Computed properties of Ti6MoWGe4 (C2/m)

Ti6MoWGe4 was modelled from Ti3MoGe2 (Cmmm) by replacing 50% of the Mo by Ta in an ordered pattern, then replacing Ta by W.

How was it computed?
The DFT code relaxed the cell in r2SCAN, with the DFT code's soft PAW datasets, plane waves to 500 eV, Gaussian smearing of 0.1 eV. A copy was also relaxed with the hybrid HSE06, PBEsol and the machine-learned potential PET-OMat-S.

Computing times, on virtual CPUs of a shared Intel Xeon server
Method | k-points | One run
r2SCAN | 6×6×5 | 1.8 min on 2 CPUs
PBEsol | 6×6×5 | 2.4 min on 1 CPU
r2SCAN+SOC | 6×6×5 | 4.6 min on 2 CPUs
HSE06 | 6×6×5 | 2.6 min on 8 CPUs
HSE12s | 6×6×5 | 2.7 min on 8 CPUs
PET-OMat-S | n/a | under 1 s on 1 CPU
One run is the wall time to compute the 12-atom cell from scratch, at fixed geometry with those k-points, plus any analysis of its bands, orbitals and charges, which differs between methods.

HSE06 tends to make a metal's bands too wide and its moments too large, so a GGA is often nearer to measurement. The density of states is a broadened average over interpolated bands, and can be 20% or more from the value at the Fermi level itself.

Where are the atoms?
The crystal is monoclinic, C2/m (No. 12), with a = 8.463 Å, b = 6.993 Å, c = 6.629 Å, β = 108.6°. Its sites are Ti 4e (1/4, 1/4, 0), 8j (0.087, 0.250, 0.348); Ge 4i (0.172, 0, 0.691), 4i (0.327, 0, 0.308); W 2a (0, 0, 0); Mo 2b (0, 1/2, 0).

What does the calculation predict?
Property | r2SCAN | HSE06 | PBEsol | PET-OMat-S
Formation energy (eV/atom) | −0.507 | −0.519 | −0.539 | −0.468
Volume per atom (Å³) | 15.49 | 15.36 | 15.14 | 15.74
Bulk modulus (GPa) | n/a | n/a | 163 | 143
Density of states within 0.4 eV of E_F (states/eV per atom) | 0.66 | 0.56 | 0.68 | n/a
Shear modulus (GPa) | n/a | n/a | 72 | 50
Debye temperature from elasticity (K) | n/a | n/a | 408 | 343
Highest phonon at Γ (cm⁻¹) | 331 | n/a | 331 | 314

It has no band gap in r2SCAN, and the states at the Fermi level are mainly Ti d. It has none in HSE06 or HSE12s either.

What is known of its stability?
At 0 K, r2SCAN finds no imaginary vibration at the zone centre.